Relaxed structures: Cs2Rb2KCuSb2

Biaxial strain was applied to Cs2Rb2KCuSb2 in the (10-10) plane. Positive strain is tensile. Indices refer to the conventional cell of the ordered crystal (R-3m). The atoms and the rest of the lattice relaxed, so that the only stress is the imposed one.

Cs2Rb2KCuSb2 (R-3m), relaxed in PBEsol (VASP):
{"group": "R-3m", "cell": {"a": 6.206, "c": 28.457}, "sites": [["Cs", "6c", 0, 0, 0.1403], ["Cu", "3b", 0, 0, 0.5], ["K", "3a", 0, 0, 0], ["Rb", "6c", 0, 0, 0.2848], ["Sb", "6c", 0, 0, 0.4124]]}

Cs2Rb2KCuSb2 (R-3m), relaxed in r2SCAN (VASP):
{"group": "R-3m", "cell": {"a": 6.304, "c": 28.741}, "sites": [["Cs", "6c", 0, 0, 0.1413], ["Cu", "3b", 0, 0, 0.5], ["K", "3a", 0, 0, 0], ["Rb", "6c", 0, 0, 0.2851], ["Sb", "6c", 0, 0, 0.4128]]}

Cs2Rb2KCuSb2 (R-3m), -2% biaxial strain in the (10-10) plane, relaxed in HSE06 (VASP):
{"group": "C2/m", "cell": {"a": 11.135, "b": 6.197, "c": 10.035, "beta": 109.47}, "sites": [["Cs", "4i", 0.1386, 0, 0.4184], ["Cu", "2d", 0, 0.5, 0.5], ["K", "2a", 0, 0, 0], ["Rb", "4i", 0.2158, 0.5, 0.1459], ["Sb", "4i", 0.0859, 0.5, 0.7648]]}

Cs2Rb2KCuSb2 (R-3m), -2% biaxial strain in the (10-10) plane, relaxed in PBEsol (VASP):
{"group": "C2/m", "cell": {"a": 10.951, "b": 6.082, "c": 9.839, "beta": 109.27}, "sites": [["Cs", "4i", 0.1396, 0, 0.4221], ["Cu", "2d", 0, 0.5, 0.5], ["K", "2a", 0, 0, 0], ["Rb", "4i", 0.2161, 0.5, 0.1482], ["Sb", "4i", 0.0866, 0.5, 0.7663]]}

Cs2Rb2KCuSb2 (R-3m), -2% biaxial strain in the (10-10) plane, relaxed in r2SCAN (VASP):
{"group": "C2/m", "cell": {"a": 11.124, "b": 6.177, "c": 9.944, "beta": 109.37}, "sites": [["Cs", "4i", 0.1405, 0, 0.425], ["Cu", "2d", 0, 0.5, 0.5], ["K", "2a", 0, 0, 0], ["Rb", "4i", 0.2155, 0.5, 0.1472], ["Sb", "4i", 0.0864, 0.5, 0.7649]]}

Cs2Rb2KCuSb2 (R-3m), -1% biaxial strain in the (10-10) plane, relaxed in HSE06 (VASP):
{"group": "C2/m", "cell": {"a": 11.032, "b": 6.26, "c": 10.184, "beta": 110.14}, "sites": [["Cs", "4i", 0.1388, 0, 0.4176], ["Cu", "2d", 0, 0.5, 0.5], ["K", "2a", 0, 0, 0], ["Rb", "4i", 0.2152, 0.5, 0.1448], ["Sb", "4i", 0.0865, 0.5, 0.7632]]}

Cs2Rb2KCuSb2 (R-3m), -1% biaxial strain in the (10-10) plane, relaxed in PBEsol (VASP):
{"group": "C2/m", "cell": {"a": 10.844, "b": 6.144, "c": 9.992, "beta": 110.03}, "sites": [["Cs", "4i", 0.14, 0, 0.4213], ["Cu", "2d", 0, 0.5, 0.5], ["K", "2a", 0, 0, 0], ["Rb", "4i", 0.2156, 0.5, 0.1468], ["Sb", "4i", 0.0872, 0.5, 0.7646]]}

Cs2Rb2KCuSb2 (R-3m), -1% biaxial strain in the (10-10) plane, relaxed in r2SCAN (VASP):
{"group": "C2/m", "cell": {"a": 11.008, "b": 6.24, "c": 10.1, "beta": 110.17}, "sites": [["Cs", "4i", 0.141, 0, 0.4246], ["Cu", "2d", 0, 0.5, 0.5], ["K", "2a", 0, 0, 0], ["Rb", "4i", 0.2152, 0.5, 0.1458], ["Sb", "4i", 0.0867, 0.5, 0.7632]]}

Cs2Rb2KCuSb2 (R-3m), +1% biaxial strain in the (10-10) plane, relaxed in HSE06 (VASP):
{"group": "C2/m", "cell": {"a": 10.861, "b": 6.386, "c": 10.476, "beta": 111.37}, "sites": [["Cs", "4i", 0.1392, 0, 0.4161], ["Cu", "2d", 0, 0.5, 0.5], ["K", "2a", 0, 0, 0], ["Rb", "4i", 0.2142, 0.5, 0.1432], ["Sb", "4i", 0.0877, 0.5, 0.7601]]}

Cs2Rb2KCuSb2 (R-3m), +1% biaxial strain in the (10-10) plane, relaxed in PBEsol (VASP):
{"group": "C2/m", "cell": {"a": 10.672, "b": 6.269, "c": 10.267, "beta": 111.09}, "sites": [["Cs", "4i", 0.1396, 0, 0.4194], ["Cu", "2d", 0, 0.5, 0.5], ["K", "2a", 0, 0, 0], ["Rb", "4i", 0.2143, 0.5, 0.1452], ["Sb", "4i", 0.0892, 0.5, 0.7612]]}

Cs2Rb2KCuSb2 (R-3m), +1% biaxial strain in the (10-10) plane, relaxed in r2SCAN (VASP):
{"group": "C2/m", "cell": {"a": 10.845, "b": 6.366, "c": 10.37, "beta": 111.1}, "sites": [["Cs", "4i", 0.1404, 0, 0.4226], ["Cu", "2d", 0, 0.5, 0.5], ["K", "2a", 0, 0, 0], ["Rb", "4i", 0.2139, 0.5, 0.1441], ["Sb", "4i", 0.089, 0.5, 0.76]]}

Cs2Rb2KCuSb2 (R-3m), +2% biaxial strain in the (10-10) plane, relaxed in HSE06 (VASP):
{"group": "C2/m", "cell": {"a": 10.785, "b": 6.45, "c": 10.607, "beta": 111.78}, "sites": [["Cs", "4i", 0.1387, 0, 0.4152], ["Cu", "2d", 0, 0.5, 0.5], ["K", "2a", 0, 0, 0], ["Rb", "4i", 0.2134, 0.5, 0.1431], ["Sb", "4i", 0.0891, 0.5, 0.7586]]}

Cs2Rb2KCuSb2 (R-3m), +2% biaxial strain in the (10-10) plane, relaxed in PBEsol (VASP):
{"group": "C2/m", "cell": {"a": 10.582, "b": 6.331, "c": 10.424, "beta": 111.93}, "sites": [["Cs", "4i", 0.1405, 0, 0.4197], ["Cu", "2d", 0, 0.5, 0.5], ["K", "2a", 0, 0, 0], ["Rb", "4i", 0.2143, 0.5, 0.1443], ["Sb", "4i", 0.089, 0.5, 0.7595]]}

Cs2Rb2KCuSb2 (R-3m), +2% biaxial strain in the (10-10) plane, relaxed in r2SCAN (VASP):
{"group": "C2/m", "cell": {"a": 10.752, "b": 6.429, "c": 10.527, "beta": 111.91}, "sites": [["Cs", "4i", 0.1416, 0, 0.4229], ["Cu", "2d", 0, 0.5, 0.5], ["K", "2a", 0, 0, 0], ["Rb", "4i", 0.214, 0.5, 0.1432], ["Sb", "4i", 0.0885, 0.5, 0.7584]]}

Cs2Rb2KCuSb2 (R-3m), +2% biaxial strain in the (10-10) plane, other dimensions held, relaxed in HSE06 (VASP):
{"group": "C2/m", "cell": {"a": 10.952, "b": 6.45, "c": 10.509, "beta": 110.33}, "sites": [["Cs", "4i", 0.1389, 0, 0.4152], ["Cu", "2d", 0, 0.5, 0.5], ["K", "2a", 0, 0, 0], ["Rb", "4i", 0.2135, 0.5, 0.1426], ["Sb", "4i", 0.0873, 0.5, 0.7585]]}

Cs2Rb2KCuSb2 (R-3m), +2% biaxial strain in the (10-10) plane, other dimensions held, relaxed in PBEsol (VASP):
{"group": "C2/m", "cell": {"a": 10.75, "b": 6.331, "c": 10.317, "beta": 110.32}, "sites": [["Cs", "4i", 0.14, 0, 0.4194], ["Cu", "2d", 0, 0.5, 0.5], ["K", "2a", 0, 0, 0], ["Rb", "4i", 0.2141, 0.5, 0.1442], ["Sb", "4i", 0.0882, 0.5, 0.7594]]}

Cs2Rb2KCuSb2 (R-3m), +2% biaxial strain in the (10-10) plane, other dimensions held, relaxed in r2SCAN (VASP):
{"group": "C2/m", "cell": {"a": 10.916, "b": 6.429, "c": 10.427, "beta": 110.42}, "sites": [["Cs", "4i", 0.1404, 0, 0.4222], ["Cu", "2d", 0, 0.5, 0.5], ["K", "2a", 0, 0, 0], ["Rb", "4i", 0.2134, 0.5, 0.1433], ["Sb", "4i", 0.0887, 0.5, 0.7583]]}
